Relaxed structures: MgLa2Sn8

One point defect at a time was put into MgLa2Sn8: Sn vacancy (site 2 of 3); H interstitial. The perfect cell has 33 atoms. Its lattice was held, and the atoms relaxed.

MgLa2Sn8 (P4/mmm), relaxed in r2SCAN:
{"group": "P4/mmm", "cell": {"a": 4.73, "c": 13.63}, "sites": [["La", "2g", 0, 0, 0.327], ["Mg", "1a", 0, 0, 0], ["Sn", "2e", 0, 0.5, 0.5], ["Sn", "2h", 0.5, 0.5, 0.3133], ["Sn", "4i", 0, 0.5, 0.1383]]}

MgLa2Sn8 (P4/mmm), relaxed in PBEsol:
{"group": "P4/mmm", "cell": {"a": 4.677, "c": 13.467}, "sites": [["La", "2g", 0, 0, 0.3272], ["Mg", "1a", 0, 0, 0], ["Sn", "2e", 0, 0.5, 0.5], ["Sn", "2h", 0.5, 0.5, 0.3166], ["Sn", "4i", 0, 0.5, 0.1402]]}

A neutral Sn vacancy (site 2 of 3) in MgLa2Sn8 (P4/mmm), 33-atom cell, relaxed in r2SCAN (doubtful: the cells may differ in a second way, such as a distortion that only some of them made, so their differences needn't come from the stated change):
{"group": "Cmm2", "cell": {"a": 6.69, "b": 20.069, "c": 13.63}, "sites": [["La", "2b", 0, 0.5, 0.2899], ["La", "2b", 0, 0.5, 0.6887], ["La", "4e", 0, 0.1602, 0.6745], ["La", "4e", 0, 0.1675, 0.3319], ["Mg", "2b", 0, 0.5, 0.013], ["Mg", "4e", 0, 0.1872, 0.9918], ["Sn", "2a", 0, 0, 0.3263], ["Sn", "4c", 0.25, 0.25, 0.1474], ["Sn", "4c", 0.25, 0.25, 0.5059], ["Sn", "4c", 0.25, 0.25, 0.8436], ["Sn", "4e", 0, 0.3318, 0.6826], ["Sn", "4e", 0, 0.3356, 0.3309], ["Sn", "8f", 0.2279, 0.091, 0.1203], ["Sn", "8f", 0.2402, 0.4227, 0.4985], ["Sn", "8f", 0.2492, 0.4164, 0.8765]]}

A neutral Sn vacancy (site 2 of 3) in MgLa2Sn8 (P4/mmm), 33-atom cell, relaxed in PBEsol:
{"group": "Cmm2", "cell": {"a": 6.614, "b": 19.843, "c": 13.467}, "sites": [["La", "2b", 0, 0.5, 0.3194], ["La", "2b", 0, 0.5, 0.6729], ["La", "4e", 0, 0.1655, 0.6749], ["La", "4e", 0, 0.1675, 0.3284], ["Mg", "2b", 0, 0.5, 0.0049], ["Mg", "4e", 0, 0.1662, 0.9958], ["Sn", "2a", 0, 0, 0.3188], ["Sn", "4c", 0.25, 0.25, 0.1377], ["Sn", "4c", 0.25, 0.25, 0.5018], ["Sn", "4c", 0.25, 0.25, 0.8593], ["Sn", "4e", 0, 0.3328, 0.6839], ["Sn", "4e", 0, 0.3338, 0.3204], ["Sn", "8f", 0.245, 0.4186, 0.8596], ["Sn", "8f", 0.2454, 0.0851, 0.1389], ["Sn", "8f", 0.2498, 0.0816, 0.5005]]}

A neutral H interstitial in MgLa2Sn8 (P4/mmm), 33-atom cell, relaxed in r2SCAN (doubtful: the cells may differ in a second way, such as a distortion that only some of them made, so their differences needn't come from the stated change):
34
Lattice="-4.7304 -4.7304 0 -4.7304 9.4607 0 0 0 -13.6302" pbc="T T T"
Mg -4.811 4.891 -13.453
Sn -6.978 0.051 -11.904
Sn -4.878 2.266 -11.922
Sn -7.323 4.803 -11.803
Sn -4.882 7.338 -11.753
Sn -4.885 -2.331 -11.599
Sn -2.413 0.197 -11.599
Sn -7.148 2.431 -9.494
La -4.74 4.769 -9.503
Sn -2.402 -2.304 -9.309
Sn -2.427 2.434 -9.156
La -4.784 0.068 -9.127
La -0.055 0.065 -9.057
Sn -7.003 4.815 -6.974
Sn -4.843 2.494 -6.858
Sn -4.813 -2.276 -6.773
Sn -2.418 0.048 -6.762
Sn -2.541 4.778 -6.804
Sn -4.78 6.996 -6.839
H -7.144 3.907 -4.961
La -9.344 4.72 -4.563
La -4.814 0.097 -4.454
Sn -2.384 -2.269 -4.4
Sn -2.402 2.392 -4.414
La -4.924 4.664 -4.31
Sn -7.235 2.19 -3.778
Sn -4.848 -2.393 -2.101
Sn -2.354 -0.05 -2.113
Sn -4.898 7.194 -1.772
Sn -2.403 4.421 -1.659
Sn -4.883 2.363 -1.579
Sn -7.227 4.561 -1.633
Mg -4.481 -0.251 -0.064
Mg -0.274 0.243 -0.016

A neutral H interstitial in MgLa2Sn8 (P4/mmm), 33-atom cell, relaxed in PBEsol:
34
Lattice="-4.6768 -4.6768 0 -4.6771 9.3539 0 0 0 -13.4667" pbc="T T T"
Mg -0.195 0.111 -13.442
Mg -4.704 4.737 -13.392
Sn -7.007 0.077 -11.592
Sn -4.756 2.324 -11.612
Sn -7.128 4.737 -11.631
Sn -4.74 7.107 -11.587
Sn -4.759 -2.29 -11.516
Sn -2.427 0.1 -11.502
Sn -2.399 -2.273 -9.25
Sn -7.07 2.384 -9.254
Sn -2.414 2.375 -9.142
La -4.72 4.718 -9.147
La -4.75 0.041 -9.007
La -0.063 0.043 -9.036
Sn -7.028 4.868 -6.865
Sn -4.756 -2.3 -6.713
Sn -2.382 0.024 -6.704
Sn -4.797 2.39 -6.734
Sn -2.468 4.695 -6.701
Sn -4.694 7.011 -6.723
H -7.088 3.972 -4.976
La -4.752 0.031 -4.408
La -4.864 4.626 -4.351
La -9.294 4.688 -4.435
Sn -2.364 -2.256 -4.274
Sn -2.404 2.341 -4.302
Sn -7.141 2.166 -3.949
Sn -4.72 -2.342 -1.953
Sn -2.383 -0.009 -1.976
Sn -4.78 2.332 -1.774
Sn -2.396 4.461 -1.799
Sn -4.807 7.061 -1.82
Sn -7.11 4.613 -1.722
Mg -4.642 -0.066 -0.013
